CsKZn2SbP (C2/m)

This crystal was built from CsKZn2As2 (P-3m1) by replacing As by Sb, then replacing 50% of the Sb by P in an ordered pattern.

How was it computed?
The geometry is from r2SCAN (VASP, 450 eV cutoff) under symmetry constraints. Single-point runs followed with the hybrid HSE06 (VASP). Values from PBEsol (VASP) follow a separate relaxation.

Computing times, on virtual CPUs of a shared Intel Xeon server
Method | k-points | One run
r2SCAN (VASP) | 6×6×6 | not given
r2SCAN (GPAW) | 6×6×6 | 2.4 h on 8 CPUs
PBEsol (VASP) | 6×6×6 | not given
HSE06 (VASP) | 3×3×3 | not given
One run is the wall time to compute the 12-atom cell from scratch, at fixed geometry with those k-points, plus any analysis of its bands, orbitals and charges, which differs between methods.

Spin-orbit coupling is left out of the properties listed below, though the crystal holds Sb. The formation energy's elemental references include orthorhombic P.

What does the calculation predict?
Method | Band gap (eV) | Formation energy (eV/atom) | Volume per atom (Å³) | Harmonic-mean hole mass (m_e)
r2SCAN | 0.68 | −0.513 | 29.98 | 0.16
HSE06 | 1.07 | n/a | n/a | n/a
PBEsol | 0.37 | −0.376 | 29.18 | n/a

In r2SCAN the gap is nearly direct in this ordered cell; the valence edge is mainly Sb p and Zn p.

What is known of its stability?
At 0 K, the machine-learned potential PET-MAD-S 1.6 finds no imaginary vibration in a supercell of 24 atoms. Its r2SCAN energy of mixing from CsKZn2Sb2 and CsKZn2P2 in the P-3m1 structure is +22 meV/atom.

Where are the atoms?
The crystal is monoclinic (C2/m). Its primitive cell in fractional coordinates:
a, b, c = 4.302, 7.478, 11.988 Å; α, β, γ = 108.23°, 100.34°, 90°
K 0.25 0.25 0.5
K 0.75 0.75 0.5
Zn 0.6341 0.9935 0.2682
Zn 0.1362 0.4489 0.2724
Zn 0.3638 0.0511 0.7276
Zn 0.8659 0.5065 0.7318
P 0.8639 0.1937 0.7277
P 0.6361 0.3063 0.2723
Sb 0.3684 0.7013 0.7369
Sb 0.1316 0.7987 0.2631
Cs 0.0002 0.0144 0.0005
Cs 0.4998 0.4856 0.9995